Crystal record: Ti2Al2CN (Imm2)

The starting structure is that of Ti2N (I4_1/amd), with 1/2 of the Ti replaced by Al and 1/2 of the N replaced by C in one ordered arrangement.

Structure relaxed by PBEsol in the program VASP. Relaxed separately: the machine-learned potential PET-MAD-S 1.6.

Computing times, on virtual CPUs of a shared server
Method | k-points | One run
PBEsol (VASP) | 12×12×12 | 4 min on 2 CPUs
PET-MAD-S 1.6 | n/a | under 1 s on 1 CPU
One run is the wall time to compute the 6-atom cell from scratch, at fixed geometry with those k-points, plus any analysis of its bands, orbitals and charges, which differs between methods.

The density of states is a broadened average over interpolated bands, and can be 20% or more from the value at the Fermi level itself. The formation energy's elemental references include diamond-cubic C.

The crystal is orthorhombic (Imm2). Its primitive cell in POSCAR format:
Ti2Al2CN
1.0
-2.078 2.0251 4.3437
2.078 -2.0251 4.3437
2.078 2.0251 -4.3437
C N Al Ti
1 1 2 2
Direct
0.9982 0.9982 0
0.2437 0.7437 0.5
0.4897 0.9897 0.5
0.2448 0.2448 0
0.0104 0.5104 0.5
0.7632 0.7632 0

Method | Formation energy (eV/atom) | Volume per atom (Å³) | Bulk modulus (GPa) | Density of states at E_F (states/eV per atom)
PBEsol | −0.594 | 12.19 | n/a | 0.47
PET-MAD-S 1.6 | −0.681 | 12.18 | 168 | n/a

It has no band gap in PBEsol, and the states at the Fermi level are mainly Ti d.

At 0 K, PET-MAD-S 1.6 finds no imaginary vibration in a supercell of 48 atoms.